Relaxed structures: TiSiC2

The Si and Ti atoms of TiSiC2 were arranged in different patterns on the sites that they share. All patterns used one cell of 16 atoms with 8 of these sites, and the atoms and the lattice relaxed.

TiSiC2 (P3m1), P3m1 order with 25% unlike pairs, relaxed in PBE (VASP):
{"group": "P3m1", "cell": {"a": 3.212, "c": 10.598}, "sites": [["C", "1a", 0, 0, 0.7663], ["C", "1b", "1/3", "2/3", 0.5006], ["C", "1b", "1/3", "2/3", 0.9993], ["C", "1c", "2/3", "1/3", 0.2338], ["Si", "1a", 0, 0, 0.9431], ["Si", "1b", "1/3", "2/3", 0.1817], ["Ti", "1b", "1/3", "2/3", 0.6955], ["Ti", "1c", "2/3", "1/3", 0.4317]]}

TiSiC2 (P63mc), P3m1 order with 50% unlike pairs, relaxed in PBE (VASP):
{"group": "P6_3mc", "cell": {"a": 3.192, "c": 10.726}, "sites": [["C", "2a", 0, 0, 0.0099], ["C", "2b", "1/3", "2/3", 0.2418], ["Si", "2a", 0, 0, 0.1882], ["Ti", "2b", "1/3", "2/3", 0.4361]]}

TiSiC2 (P3m1), P3m1 order with 12% unlike pairs, relaxed in PBE (VASP):
{"group": "P3m1", "cell": {"a": 3.207, "c": 21.222}, "sites": [["C", "1a", 0, 0, 0.3746], ["C", "1a", 0, 0, 0.8764], ["C", "1b", "1/3", "2/3", 0.0069], ["C", "1b", "1/3", "2/3", 0.2565], ["C", "1b", "1/3", "2/3", 0.4934], ["C", "1b", "1/3", "2/3", 0.744], ["C", "1c", "2/3", "1/3", 0.1397], ["C", "1c", "2/3", "1/3", 0.6107], ["Si", "1a", 0, 0, 0.4651], ["Si", "1b", "1/3", "2/3", 0.3467], ["Si", "1b", "1/3", "2/3", 0.5841], ["Si", "1c", "2/3", "1/3", 0.2279], ["Ti", "1a", 0, 0, 0.9723], ["Ti", "1b", "1/3", "2/3", 0.1038], ["Ti", "1b", "1/3", "2/3", 0.8411], ["Ti", "1c", "2/3", "1/3", 0.709]]}
